Relaxed structures: SiO2

One point defect at a time was put into SiO2: O vacancy; Si vacancy; H interstitial. The perfect cell has 24 atoms. Its lattice was held, and the atoms relaxed.

A neutral Si vacancy in SiO2 (P41212), 24-atom cell, spin-polarized, relaxed in PBE (VASP):
{"group": "C2", "cell": {"a": 15.938, "b": 7.2, "c": 7.2, "beta": 116.85}, "sites": [["O", "4c", 0.0065, 0.3131, 0.3425], ["O", "4c", 0.0453, 0.8555, 0.8823], ["O", "4c", 0.0685, 0.5858, 0.6378], ["O", "4c", 0.0845, 0.1121, 0.1706], ["O", "4c", 0.1653, 0.4427, 0.3067], ["O", "4c", 0.1796, 0.8732, 0.7499], ["O", "4c", 0.1902, 0.1821, 0.5739], ["O", "4c", 0.1948, 0.6288, 0.0305], ["Si", "2a", 0, 0.9847, 0], ["Si", "4c", 0.1129, 0.2689, 0.3559], ["Si", "4c", 0.1197, 0.741, 0.8294], ["Si", "4c", 0.2474, 0.5283, 0.2551]]}

A neutral H interstitial in SiO2 (P41212), 24-atom cell, spin-polarized, relaxed in PBE (VASP):
25
Lattice="-5.091 5.091 0 -5.091 -5.091 0 5.091 0 7.1098" pbc="T T T"
Si -3.59 1.492 0.009
O -3.768 3.013 0.544
O -3.771 -2.075 0.552
O -3.867 -4.633 1.204
O -3.845 0.471 1.245
Si -4.032 -1.049 1.784
Si -4.037 4.039 1.772
O -5.553 -1.228 2.326
O -0.466 -1.223 2.318
O -3.006 -1.302 3.017
O -3.008 3.769 3
Si -1.485 -1.485 3.555
H 1.258 1.258 3.555
Si -1.491 3.6 3.555
O -1.302 -3.006 4.093
O -1.322 2.083 4.11
O -1.223 -0.466 4.792
O -1.228 4.629 4.784
Si -1.049 -4.032 5.326
Si -1.052 1.054 5.338
O -4.62 1.246 5.865
O 0.458 1.224 5.906
O -2.078 1.323 6.566
O 3.016 1.32 6.558
Si 1.492 -3.59 7.101
